Crystal record: NiOF3 (C2/m)

The starting structure is a calculated one from the Alexandria database (agm005795004).

Structure relaxed by r2SCAN+rVV10 in our DFT code. Also run on that structure: the hybrid HSE06 (our DFT code).

Computing times, on virtual CPUs of a shared AMD EPYC server
Method | k-points | One run
r2SCAN+rVV10 (our DFT code) | 9×9×4 | 91 s on 2 CPUs
r2SCAN+rVV10 (VASP) | 9×9×4 | not given
r2SCAN (our DFT code) | 9×9×4 | 89 s on 1 CPU
HSEsol (our DFT code) | 5×5×2 | 94 s on 2 CPUs
HSE06 (our DFT code) | 5×5×2 | 94 s on 2 CPUs
PBEsol+DMFT (w2dynamics) | 12×12×6 | not given
One run is the wall time to compute the 10-atom cell from scratch, at fixed geometry with those k-points, plus any analysis of its bands, orbitals and charges, which differs between methods. DMFT's k-points and times are for primitive cells, which can have fewer atoms, and one run covers its bands and all the iterations of its loop.

A machine-learned potential finds that this structure, once disturbed, distorts and gains at least 6 meV per atom. Bulk NiOF3 was computed with parallel spins. At its relaxed geometry under rVV10, the lower of two antiparallel starts ends about 30 meV per magnetic atom higher, and no other order was tried. A review of the runs doubts the spin moment per atom and band gap from HSE06 (our DFT code), as the run may have ended in a false, metastable or unconverged electronic or spin state.

The crystal is monoclinic (C2/m). Its primitive cell in JSON:
{"lattice_angstrom": [[-1.5001, 5.8852, 0.0464], [1.5001, 5.8852, 0.0464], [0.0, -1.7455, -6.8746]], "species": ["O", "O", "F", "F", "F", "F", "F", "F", "Ni", "Ni"], "fractional": [[0.4804, 0.4804, 0.4151], [0.5196, 0.5196, 0.5849], [0.0598, 0.0598, 0.1937], [0.9402, 0.9402, 0.8063], [0.2347, 0.2347, 0.6763], [0.7653, 0.7653, 0.3237], [0.3374, 0.3374, 0.0378], [0.6626, 0.6626, 0.9622], [0.2035, 0.2035, 0.1613], [0.7965, 0.7965, 0.8387]]}

Band gap (eV): r2SCAN+rVV10 gives 0.00, HSE06 gives 0.17
Formation energy (eV/atom): r2SCAN+rVV10 gives −1.452
Spin moment per atom (μB): r2SCAN+rVV10 gives 0.40, HSE06 gives 0.40
Volume per atom (Å³): r2SCAN+rVV10 gives 12.11

It has no band gap in r2SCAN+rVV10. In VASP, r2SCAN+rVV10 converged to another spin state. Dynamical mean-field theory (PBEsol+DMFT in w2dynamics; U = 8.9 eV and J = 0.93 eV on Ni d; a static U of 12 eV on F p and 8 eV on O p) describes the paramagnet at 600 K. Such results depend on U and J, and a gap is typically 0.6 eV off. The paramagnet is an insulator, whose states are 55% Ni d just below the gap and 1% just above. It has a gap of about 1.5 eV and unscreened d moments of up to 1.9 μB.

At 0 K, rVV10 in our DFT code finds it unstable against strain.